Relaxed structures: SnS2

In a sheet of SnS2, every Sn atom was replaced by Zr, Hf or Pt. Each began in the structure of SnS2, and the atoms and the in-plane lattice relaxed within its symmetry.

A sheet of SnS2, relaxed in LDA (VASP):
3
Lattice="3.6194 0 0 -1.8097 3.1345 0 0 0 15.9582" pbc="T T F"
S 1.81 1.045 6.509
Sn 0 0 7.979
S 0 2.09 9.449

A sheet of ZrS2, relaxed in LDA (VASP):
3
Lattice="3.609 0 0 -1.8045 3.1255 0 0 0 15.9688" pbc="T T F"
S 1.804 1.042 6.541
Zr 0 0 7.984
S 0 2.084 9.428

A sheet of HfS2, relaxed in LDA (VASP):
3
Lattice="3.5639 0 0 -1.782 3.0864 0 0 0 15.9572" pbc="T T F"
S 1.782 1.029 6.54
Hf 0 0 7.979
S 0 2.058 9.417

A sheet of PtS2, relaxed in LDA (VASP):
3
Lattice="3.5167 0 0 -1.7584 3.0456 0 0 0 15.8594" pbc="T T F"
S 1.758 1.015 6.714
Pt 0 0 7.93
S 0 2.03 9.146

A sheet of ZrS2, held on the lattice of SnS2, relaxed in LDA (VASP):
3
Lattice="3.6194 0 0 -1.8097 3.1345 0 0 0 15.9582" pbc="T T F"
S 1.81 1.045 6.54
Zr 0 0 7.979
S 0 2.09 9.418
